Relaxed structures: Ru2Al3

The outermost plane of Al on both faces of a (001) film of Ru2Al3 was replaced by Co, Ni or Cu. The film has 5 atoms in its cell. They relaxed, at the in-plane lattice that an earlier step gave it.

A (001) film of Ru2Al3, about 7 Å thick, relaxed in PBE (VASP):
5
Lattice="3.1051 0 0 0 3.1051 0 0 0 18.5678" pbc="T T F"
Al 1.553 1.553 6.547
Ru 0 0 7.74
Al 1.553 1.553 9.284
Ru 0 0 10.828
Al 1.553 1.553 12.021

A (001) film of Ru2Al3, about 7 Å thick, with Co for the outermost Al, spin-polarized, relaxed in PBE (VASP):
5
Lattice="3.1051 0 0 0 3.1051 0 0 0 18.4737" pbc="T T F"
Co 1.553 1.553 6.545
Ru 0 0 7.774
Al 1.553 1.553 9.237
Ru 0 0 10.7
Co 1.553 1.553 11.928

A (001) film of Ru2Al3, about 7 Å thick, with Ni for the outermost Al, spin-polarized, relaxed in PBE (VASP):
5
Lattice="3.1051 0 0 0 3.1051 0 0 0 18.4737" pbc="T T F"
Ni 1.553 1.553 6.597
Ru 0 0 7.798
Al 1.553 1.553 9.237
Ru 0 0 10.676
Ni 1.553 1.553 11.877

A (001) film of Ru2Al3, about 7 Å thick, with Cu for the outermost Al, relaxed in PBE (VASP):
5
Lattice="3.1051 0 0 0 3.1051 0 0 0 18.4737" pbc="T T F"
Cu 1.553 1.553 6.469
Ru 0 0 7.858
Al 1.553 1.553 9.237
Ru 0 0 10.615
Cu 1.553 1.553 12.005
